Relaxed structures: TiW2AlC2

Biaxial strain was applied to TiW2AlC2 in the (0001) plane. Positive strain is tensile. Indices refer to the conventional cell of the ordered crystal (P63/mmc). The atoms and the rest of the lattice relaxed, so that the only stress is the imposed one.

TiW2AlC2 (P63/mmc), relaxed in PBEsol (VASP):
{"group": "P6_3/mmc", "cell": {"a": 2.969, "c": 18.761}, "sites": [["Al", "2b", 0, 0, 0.25], ["C", "4f", "1/3", "2/3", 0.5678], ["Ti", "2a", 0, 0, 0], ["W", "4f", "1/3", "2/3", 0.1334]]}

TiW2AlC2 (P63/mmc), -1.5% biaxial strain in the (0001) plane, relaxed in r2SCAN (VASP):
{"group": "P6_3/mmc", "cell": {"a": 2.937, "c": 19.057}, "sites": [["Al", "2b", 0, 0, 0.25], ["C", "4f", "1/3", "2/3", 0.5678], ["Ti", "2a", 0, 0, 0], ["W", "4f", "1/3", "2/3", 0.1339]]}

TiW2AlC2 (P63/mmc), -1.5% biaxial strain in the (0001) plane, relaxed in PBEsol (VASP):
{"group": "P6_3/mmc", "cell": {"a": 2.925, "c": 18.966}, "sites": [["Al", "2b", 0, 0, 0.25], ["C", "4f", "1/3", "2/3", 0.5675], ["Ti", "2a", 0, 0, 0], ["W", "4f", "1/3", "2/3", 0.1335]]}

TiW2AlC2 (P63/mmc), +1.5% biaxial strain in the (0001) plane, relaxed in r2SCAN (VASP):
{"group": "P6_3/mmc", "cell": {"a": 3.027, "c": 18.65}, "sites": [["Al", "2b", 0, 0, 0.25], ["C", "4f", "1/3", "2/3", 0.5686], ["Ti", "2a", 0, 0, 0], ["W", "4f", "1/3", "2/3", 0.1339]]}

TiW2AlC2 (P63/mmc), +1.5% biaxial strain in the (0001) plane, relaxed in PBEsol (VASP):
{"group": "P6_3/mmc", "cell": {"a": 3.014, "c": 18.551}, "sites": [["Al", "2b", 0, 0, 0.25], ["C", "4f", "1/3", "2/3", 0.5683], ["Ti", "2a", 0, 0, 0], ["W", "4f", "1/3", "2/3", 0.1333]]}

TiW2AlC2 (P63/mmc), +3% biaxial strain in the (0001) plane, relaxed in r2SCAN (VASP):
{"group": "P6_3/mmc", "cell": {"a": 3.071, "c": 18.437}, "sites": [["Al", "2b", 0, 0, 0.25], ["C", "4f", "1/3", "2/3", 0.5692], ["Ti", "2a", 0, 0, 0], ["W", "4f", "1/3", "2/3", 0.1338]]}

TiW2AlC2 (P63/mmc), +3% biaxial strain in the (0001) plane, relaxed in PBEsol (VASP):
{"group": "P6_3/mmc", "cell": {"a": 3.058, "c": 18.333}, "sites": [["Al", "2b", 0, 0, 0.25], ["C", "4f", "1/3", "2/3", 0.5688], ["Ti", "2a", 0, 0, 0], ["W", "4f", "1/3", "2/3", 0.1332]]}

TiW2AlC2 (P63/mmc), +3% biaxial strain in the (0001) plane, other dimensions held, relaxed in r2SCAN (VASP):
{"group": "P6_3/mmc", "cell": {"a": 3.071, "c": 18.856}, "sites": [["Al", "2b", 0, 0, 0.25], ["C", "4f", "1/3", "2/3", 0.5687], ["Ti", "2a", 0, 0, 0], ["W", "4f", "1/3", "2/3", 0.1328]]}

TiW2AlC2 (P63/mmc), +3% biaxial strain in the (0001) plane, other dimensions held, relaxed in PBEsol (VASP):
{"group": "P6_3/mmc", "cell": {"a": 3.058, "c": 18.761}, "sites": [["Al", "2b", 0, 0, 0.25], ["C", "4f", "1/3", "2/3", 0.5684], ["Ti", "2a", 0, 0, 0], ["W", "4f", "1/3", "2/3", 0.1322]]}
